Crystal record: Be5Ti (P6/mmm)

This crystal was derived from Be5Hf (P6/mmm) by replacing Hf by Ti.

Method
Our DFT code relaxed the cell in r2SCAN, with our DFT code's soft PAW datasets, plane waves to 500 eV, Gaussian smearing of 0.1 eV. A copy was also relaxed with the hybrid HSE06 (our DFT code).

Computing times, on virtual CPUs of a shared AMD EPYC server
Method | k-points | One run
r2SCAN (our DFT code) | 10×10×12 | 28 s on 1 CPU
rSCAN (VASP) | 10×10×12 | not given
HSE06 (our DFT code) | 8×8×10 | 34 s on 2 CPUs
HISS (our DFT code) | 8×8×10 | 34 s on 2 CPUs
RPA@r2SCAN (VASP) | n/a | not given
PBEsol+DMFT (w2dynamics) | 18×16×16 | not given
One run is the wall time to compute the 6-atom cell from scratch, at fixed geometry with those k-points, plus any analysis of its bands, orbitals and charges, which differs between methods. The RPA's time for a cell covers about twenty starts of its program, on the primitive cell and several k-meshes, which count as one run. DMFT's k-points and times are for primitive cells, which can have fewer atoms, and one run covers its bands and all the iterations of its loop.

The plasma energy is the unscreened one, from the bands' slopes on the Fermi surface, which was sampled on a fine grid of its own, and not on the k-mesh. It is not the plasmon's energy, which is shifted by transitions between bands. Among metals that have been measured, Drude fits to optical data mostly come within 10% of such values for simple and noble metals. They are up to about 40% lower for transition metals and their compounds, and lower still for strongly correlated ones. The mean over directions is a root mean square. The resistivity is only the part that phonons cause in a perfect, ordered crystal, by the Boltzmann equation with harmonic phonons and no thermal expansion. In tests, half of 74 compounds measured 1.1 to 2 times r2SCAN's value, or 1.2 to 2.1 times PBEsol's, in part from their defects. A quarter measured more, carbides often several times as much, and a few about a third less than was computed. The mean over directions is the inverse of the mean conductivity, and is near a polycrystal's value. HSE06 tends to make a metal's bands too wide and its moments too large, so a GGA is often nearer to measurement.

Properties
Method | Formation energy (eV/atom) | Volume per atom (Å³) | Resistivity from phonons at 300 K (mean over directions), in μΩ cm | Drude plasma energy (mean over directions), in eV
r2SCAN | −0.221 | 9.39 | 28.2 | 3.37
HSE06 | −0.214 | 9.29 | n/a | n/a

It has no band gap in r2SCAN, and the states at the Fermi level are mainly Ti d. It has none in HSE06 or HISS either. Dynamical mean-field theory (PBEsol+DMFT in w2dynamics; U = 3.7 eV and J = 0.57 eV on Ti d) describes the paramagnet at 600 K. Such results depend on U and J. The paramagnet is a Fermi liquid. It has a mass enhancement of 1.2 and no large unscreened d moment.

Stability
At 0 K, r2SCAN finds no imaginary vibration in a supercell of 216 atoms. The RPA's numerical error is about 5 meV per atom in a crystal with a clear gap and 15 in one without, or at times three times that, so it doesn't resolve smaller differences. In RPA@r2SCAN (VASP), at the r2SCAN geometry, this crystal's formation energy from the elements is −0.206 eV/atom.

Structure
data_Be5Ti
_symmetry_space_group_name_H-M 'P6/mmm'
_symmetry_Int_Tables_number 191
_cell_length_a 4.37
_cell_length_b 4.37
_cell_length_c 3.407
_cell_angle_alpha 90
_cell_angle_beta 90
_cell_angle_gamma 120
loop_
_atom_site_label
_atom_site_fract_x
_atom_site_fract_y
_atom_site_fract_z
Be1 0.3333 0.6667 0
Be2 0 0.5 0.5
Ti1 0 0 0